Crystal record: MgBe3Zn2S6 (P3m1)

MgBe3Zn2S6 was modelled from MgCd3Zn2S6 (P3m1; itself made from ZnS by substitution) by replacing Cd by Be.

We optimised the atoms and lattice with plane-wave PBE in GPAW, keeping the symmetry. We then ran the hybrid HSE06 (VASP) on the result. For comparison we relaxed it with the machine-learned potential PET-MAD-S 1.6.

Computing times, on virtual CPUs of a shared server
Method | k-points | One run
PBE (GPAW) | 9×9×2 | 2.6 min on 2 CPUs
HSE06 (VASP) | 5×5×1 | not given
PET-MAD-S 1.6 | n/a | under 1 s on 1 CPU
One run is the wall time to compute the 12-atom cell from scratch, at fixed geometry with those k-points, plus any analysis of its bands, orbitals and charges, which differs between methods.

The HSE06 k-mesh misses a band edge, which was reached by a step of 0.19 eV along the PBE bands. The formation energy's elemental references include the S8 molecule.

data_MgBe3Zn2S6
_symmetry_space_group_name_H-M 'P3m1'
_symmetry_Int_Tables_number 156
_cell_length_a 3.671
_cell_length_b 3.671
_cell_length_c 18.262
_cell_angle_alpha 90
_cell_angle_beta 90
_cell_angle_gamma 120
loop_
_atom_site_label
_atom_site_fract_x
_atom_site_fract_y
_atom_site_fract_z
Mg1 0 0 0.5145
S1 0.3333 0.6667 0.9519
S2 0.6667 0.3333 0.457
S3 0.6667 0.3333 0.8008
S4 0.3333 0.6667 0.2802
S5 0 0 0.6495
S6 0 0 0.1032
Zn1 0.6667 0.3333 0.3298
Zn2 0.3333 0.6667 0.1529
Be1 0.3333 0.6667 0.8366
Be2 0.6667 0.3333 0.6857
Be3 0 0 0.9878

At 0 K, PET-MAD-S 1.6 finds no imaginary vibration in a supercell of 48 atoms.

Band gap (eV): PBE gives 2.81, HSE06 gives 3.86
Formation energy (eV/atom): PBE gives −0.974, PET-MAD-S 1.6 gives −1.174
Volume per atom (Å³): PBE gives 17.76, PET-MAD-S 1.6 gives 17.44
Bulk modulus (GPa): PET-MAD-S 1.6 gives 79

In PBE the valence edge is mainly S p.